Hexagonal NbMo2CN2 from first principles

The starting structure is that of MoN (P-6m2), with 1/3 of the N replaced by C and 1/3 of the Mo replaced by Nb in one ordered arrangement.

VASP relaxed the cell in PBEsol, with PBE PAW potentials (C, N, Nb_sv, Mo_sv), a 520 eV cutoff, Gaussian smearing of 0.1 eV. A copy was also relaxed with the machine-learned potential PET-OMat-S.

Computing times, on virtual CPUs of a shared server
Method | k-points | One run
PBEsol (VASP) | 15×15×5 | 2.6 min on 1 CPU
r2SCAN (VASP) | 15×15×5 | 5.7 min on 1 CPU
PET-OMat-S | n/a | under 1 s on 1 CPU
One run is the wall time to compute the 6-atom cell from scratch, at fixed geometry with those k-points, plus any analysis of its bands, orbitals and charges, which differs between methods.

The density of states is a broadened average over interpolated bands, and can be 20% or more from the value at the Fermi level itself. The formation energy's elemental references include diamond-cubic C.

The crystal is hexagonal (P-6m2). Its primitive cell in POSCAR format:
NbMo2CN2
1.0
0 -2.5074 1.4476
0 2.5074 1.4476
-8.446 0 0
C N Nb Mo
1 2 1 2
Direct
0.6667 0.3333 0.5
0.6667 0.3333 0.1709
0.6667 0.3333 0.8291
0 0 0
0 0 0.3353
0 0 0.6647

Property | Method and value
Formation energy (eV/atom) | PBEsol gives −0.768, PET-OMat-S gives −0.637
Volume per atom (Å³) | PBEsol gives 10.22, PET-OMat-S gives 10.55
Bulk modulus (GPa) | PET-OMat-S gives 339
Density of states at E_F (states/eV per atom) | PBEsol gives 0.29

It has no band gap in PBEsol, and the states at the Fermi level are mainly Mo d and Nb d.

At 0 K, PET-OMat-S finds no imaginary vibration in a supercell of 24 atoms.